Relaxed structures: CaCu2Zn3

In CaCu2Zn3, one Ca atom in 6 was replaced by Na, Y or Ta. All runs used one cell of 36 atoms, in which the atoms and the lattice relaxed.

CaCu2Zn3 (P6/mmm), relaxed in r2SCAN:
{"group": "P6/mmm", "cell": {"a": 5.186, "c": 4.133}, "sites": [["Ca", "1a", 0, 0, 0], ["Cu", "2c", "1/3", "2/3", 0], ["Zn", "3g", 0, 0.5, 0.5]]}

CaCu2Zn3 (P6/mmm), relaxed in PBEsol:
{"group": "P6/mmm", "cell": {"a": 5.153, "c": 4.111}, "sites": [["Ca", "1a", 0, 0, 0], ["Cu", "2c", "1/3", "2/3", 0], ["Zn", "3g", 0, 0.5, 0.5]]}

CaCu2Zn3 (P6/mmm), relaxed in r2SCAN+SOC:
{"group": "P6/mmm", "cell": {"a": 5.195, "c": 4.12}, "sites": [["Ca", "1a", 0, 0, 0], ["Cu", "2c", "1/3", "2/3", 0], ["Zn", "3g", 0, 0.5, 0.5]]}

Na substituting for Ca in CaCu2Zn3 (P6/mmm), 1 in 6, relaxed in r2SCAN:
{"group": "R-3m", "cell": {"a": 9.002, "c": 24.608}, "sites": [["Ca", "3b", 0, 0, 0.5], ["Ca", "6c", 0, 0, 0.1665], ["Ca", "6c", 0, 0, 0.3331], ["Cu", "18f", 0, 0.3273, 0], ["Cu", "18g", 0, 0.334, 0.5], ["Na", "3a", 0, 0, 0], ["Zn", "18h", 0.0006, 0.5003, 0.0824], ["Zn", "18h", 0.001, 0.5005, 0.4167], ["Zn", "18h", 0.0013, 0.5007, 0.2498]]}

Na substituting for Ca in CaCu2Zn3 (P6/mmm), 1 in 6, relaxed in PBEsol:
{"group": "R-3m", "cell": {"a": 8.947, "c": 24.489}, "sites": [["Ca", "3b", 0, 0, 0.5], ["Ca", "6c", 0, 0, 0.1666], ["Ca", "6c", 0, 0, 0.3331], ["Cu", "18f", 0, 0.3283, 0], ["Cu", "18g", 0, 0.3339, 0.5], ["Na", "3a", 0, 0, 0], ["Zn", "18h", 0.0006, 0.5003, 0.0825], ["Zn", "18h", 0.0009, 0.5005, 0.4167], ["Zn", "18h", 0.0012, 0.5006, 0.2498]]}

Na substituting for Ca in CaCu2Zn3 (P6/mmm), 1 in 6, relaxed in r2SCAN+SOC:
{"group": "R-3m", "cell": {"a": 9.016, "c": 24.544}, "sites": [["Ca", "3b", 0, 0, 0.5], ["Ca", "6c", 0, 0, 0.1664], ["Ca", "6c", 0, 0, 0.3332], ["Cu", "18f", 0, 0.3272, 0], ["Cu", "18g", 0, 0.334, 0.5], ["Na", "3a", 0, 0, 0], ["Zn", "18h", 0.0005, 0.5003, 0.0824], ["Zn", "18h", 0.0011, 0.5006, 0.4167], ["Zn", "18h", 0.0015, 0.5007, 0.2498]]}

Y substituting for Ca in CaCu2Zn3 (P6/mmm), 1 in 6, relaxed in r2SCAN:
{"group": "R-3m", "cell": {"a": 8.968, "c": 24.772}, "sites": [["Ca", "3b", 0, 0, 0.5], ["Ca", "6c", 0, 0, 0.1669], ["Ca", "6c", 0, 0, 0.3332], ["Cu", "18f", 0, 0.3321, 0], ["Cu", "18g", 0, 0.3321, 0.5], ["Y", "3a", 0, 0, 0], ["Zn", "18h", 0, 0.5, 0.0832], ["Zn", "18h", 0.0029, 0.5014, 0.5832], ["Zn", "18h", 0.0031, 0.5016, 0.75]]}

Y substituting for Ca in CaCu2Zn3 (P6/mmm), 1 in 6, relaxed in PBEsol:
{"group": "R-3m", "cell": {"a": 8.909, "c": 24.645}, "sites": [["Ca", "3b", 0, 0, 0.5], ["Ca", "6c", 0, 0, 0.1668], ["Ca", "6c", 0, 0, 0.3332], ["Cu", "18f", 0, 0.3317, 0], ["Cu", "18g", 0, 0.3322, 0.5], ["Y", "3a", 0, 0, 0], ["Zn", "18h", 0, 0.5, 0.0831], ["Zn", "18h", 0.0029, 0.5014, 0.5832], ["Zn", "18h", 0.0031, 0.5015, 0.75]]}

Y substituting for Ca in CaCu2Zn3 (P6/mmm), 1 in 6, relaxed in r2SCAN+SOC:
{"group": "R-3m", "cell": {"a": 8.972, "c": 24.756}, "sites": [["Ca", "3b", 0, 0, 0.5], ["Ca", "6c", 0, 0, 0.1668], ["Ca", "6c", 0, 0, 0.3333], ["Cu", "18f", 0, 0.3321, 0], ["Cu", "18g", 0, 0.3321, 0.5], ["Y", "3a", 0, 0, 0], ["Zn", "18h", 0.0002, 0.5001, 0.9168], ["Zn", "18h", 0.0031, 0.5015, 0.5832], ["Zn", "18h", 0.0033, 0.5016, 0.75]]}

Ta substituting for Ca in CaCu2Zn3 (P6/mmm), 1 in 6, relaxed in r2SCAN:
{"group": "R-3m", "cell": {"a": 8.873, "c": 24.721}, "sites": [["Ca", "3b", 0, 0, 0.5], ["Ca", "6c", 0, 0, 0.1685], ["Ca", "6c", 0, 0, 0.3335], ["Cu", "18f", 0, 0.3113, 0], ["Cu", "18g", 0, 0.3306, 0.5], ["Ta", "3a", 0, 0, 0], ["Zn", "18h", 0.0005, 0.5003, 0.9191], ["Zn", "18h", 0.0081, 0.504, 0.5824], ["Zn", "18h", 0.0085, 0.5043, 0.7509]]}

Ta substituting for Ca in CaCu2Zn3 (P6/mmm), 1 in 6, relaxed in PBEsol:
{"group": "R-3m", "cell": {"a": 8.82, "c": 24.607}, "sites": [["Ca", "3b", 0, 0, 0.5], ["Ca", "6c", 0, 0, 0.1685], ["Ca", "6c", 0, 0, 0.3334], ["Cu", "18f", 0, 0.3119, 0], ["Cu", "18g", 0, 0.3305, 0.5], ["Ta", "3a", 0, 0, 0], ["Zn", "18h", 0.0004, 0.5002, 0.9192], ["Zn", "18h", 0.0078, 0.5039, 0.5823], ["Zn", "18h", 0.0081, 0.5041, 0.7509]]}

Ta substituting for Ca in CaCu2Zn3 (P6/mmm), 1 in 6, relaxed in r2SCAN+SOC:
{"group": "R-3m", "cell": {"a": 8.876, "c": 24.706}, "sites": [["Ca", "3b", 0, 0, 0.5], ["Ca", "6c", 0, 0, 0.1684], ["Ca", "6c", 0, 0, 0.3335], ["Cu", "18f", 0, 0.3115, 0], ["Cu", "18g", 0, 0.3303, 0.5], ["Ta", "3a", 0, 0, 0], ["Zn", "18h", 0.0006, 0.5003, 0.9191], ["Zn", "18h", 0.0081, 0.504, 0.5824], ["Zn", "18h", 0.009, 0.5045, 0.7509]]}
